Relaxed structures: AgCrS2

A uniaxial stress strained AgCrS2 along [0001]. Positive strain is tensile. The atoms and the rest of the lattice relaxed, so that the only stress is the imposed one.

AgCrS2 (R3m), spin-polarized, relaxed in r2SCAN (VASP):
{"group": "R3m", "cell": {"a": 3.528, "c": 20.359}, "sites": [["Ag", "3a", 0, 0, 0.1543], ["Cr", "3a", 0, 0, 0.0007], ["S", "3a", 0, 0, 0.2726], ["S", "3a", 0, 0, 0.7338]]}

AgCrS2 (R3m), -2% uniaxial strain along [0001], spin-polarized, relaxed in r2SCAN (VASP):
{"group": "R3m", "cell": {"a": 3.553, "c": 19.95}, "sites": [["Ag", "3a", 0, 0, 0.8466], ["Cr", "3a", 0, 0, 0.9992], ["S", "3a", 0, 0, 0.2657], ["S", "3a", 0, 0, 0.7271]]}

AgCrS2 (R3m), -2% uniaxial strain along [0001], spin-polarized, relaxed in PBE (GPAW):
{"group": "R3m", "cell": {"a": 3.569, "c": 19.964}, "sites": [["Ag", "3a", 0, 0, 0.8467], ["Cr", "3a", 0, 0, 0.9991], ["S", "3a", 0, 0, 0.2665], ["S", "3a", 0, 0, 0.7263]]}

AgCrS2 (R3m), -1% uniaxial strain along [0001], spin-polarized, relaxed in r2SCAN (VASP):
{"group": "R3m", "cell": {"a": 3.54, "c": 20.153}, "sites": [["Ag", "3a", 0, 0, 0.8461], ["Cr", "3a", 0, 0, 0.9993], ["S", "3a", 0, 0, 0.266], ["S", "3a", 0, 0, 0.7272]]}

AgCrS2 (R3m), -1% uniaxial strain along [0001], spin-polarized, relaxed in PBE (GPAW):
{"group": "R3m", "cell": {"a": 3.555, "c": 20.168}, "sites": [["Ag", "3a", 0, 0, 0.8463], ["Cr", "3a", 0, 0, 0.9992], ["S", "3a", 0, 0, 0.2667], ["S", "3a", 0, 0, 0.7265]]}

AgCrS2 (R3m), +1% uniaxial strain along [0001], spin-polarized, relaxed in r2SCAN (VASP):
{"group": "R3m", "cell": {"a": 3.516, "c": 20.561}, "sites": [["Ag", "3a", 0, 0, 0.8453], ["Cr", "3a", 0, 0, 0.9994], ["S", "3a", 0, 0, 0.2665], ["S", "3a", 0, 0, 0.7275]]}

AgCrS2 (R3m), +1% uniaxial strain along [0001], spin-polarized, relaxed in PBE (GPAW):
{"group": "R3m", "cell": {"a": 3.529, "c": 20.575}, "sites": [["Ag", "3a", 0, 0, 0.1547], ["Cr", "3a", 0, 0, 0.0007], ["S", "3a", 0, 0, 0.2732], ["S", "3a", 0, 0, 0.7328]]}

AgCrS2 (R3m), +2% uniaxial strain along [0001], spin-polarized, relaxed in r2SCAN (VASP):
{"group": "R3m", "cell": {"a": 3.505, "c": 20.764}, "sites": [["Ag", "3a", 0, 0, 0.1551], ["Cr", "3a", 0, 0, 0.0005], ["S", "3a", 0, 0, 0.2725], ["S", "3a", 0, 0, 0.7332]]}

AgCrS2 (R3m), +2% uniaxial strain along [0001], spin-polarized, relaxed in PBE (GPAW):
{"group": "R3m", "cell": {"a": 3.517, "c": 20.779}, "sites": [["Ag", "3a", 0, 0, 0.8449], ["Cr", "3a", 0, 0, 0.9994], ["S", "3a", 0, 0, 0.2674], ["S", "3a", 0, 0, 0.7269]]}

AgCrS2 (R3m), +2% uniaxial strain along [0001], other dimensions held, spin-polarized, relaxed in r2SCAN (VASP):
{"group": "R3m", "cell": {"a": 3.528, "c": 20.764}, "sites": [["Ag", "3a", 0, 0, 0.155], ["Cr", "3a", 0, 0, 0.0006], ["S", "3a", 0, 0, 0.2727], ["S", "3a", 0, 0, 0.7331]]}

AgCrS2 (R3m), +2% uniaxial strain along [0001], other dimensions held, spin-polarized, relaxed in PBE (GPAW):
{"group": "R3m", "cell": {"a": 3.542, "c": 20.779}, "sites": [["Ag", "3a", 0, 0, 0.845], ["Cr", "3a", 0, 0, 0.9994], ["S", "3a", 0, 0, 0.2676], ["S", "3a", 0, 0, 0.7266]]}
